Relaxed structures: SiC

Shear strain was applied to SiC between [001] and [110]. The strain is the decrease of the right angle between them, in hundredths of a radian. Only the atoms relaxed in the strained cells.

SiC (F-43m), +1.5% shear strain between [001] and [110], relaxed in PBE (VASP):
{"group": "Cm", "cell": {"a": 5.326, "b": 3.097, "c": 3.097, "beta": 124.69}, "sites": [["C", "2a", 0, 0, 0.999], ["Si", "2a", 0.25, 0.5, 0.251]]}

SiC (F-43m), +3% shear strain between [001] and [110], relaxed in PBE (VASP):
{"group": "Cm", "cell": {"a": 5.288, "b": 3.097, "c": 3.097, "beta": 124.11}, "sites": [["C", "2a", 0.0001, 0, 0.9981], ["Si", "2a", 0.2499, 0.5, 0.2519]]}

SiC (F-43m), +4.5% shear strain between [001] and [110], relaxed in PBE (VASP):
{"group": "Cm", "cell": {"a": 5.25, "b": 3.097, "c": 3.097, "beta": 123.54}, "sites": [["C", "2a", 0.0002, 0, 0.9973], ["Si", "2a", 0.2498, 0.5, 0.2527]]}
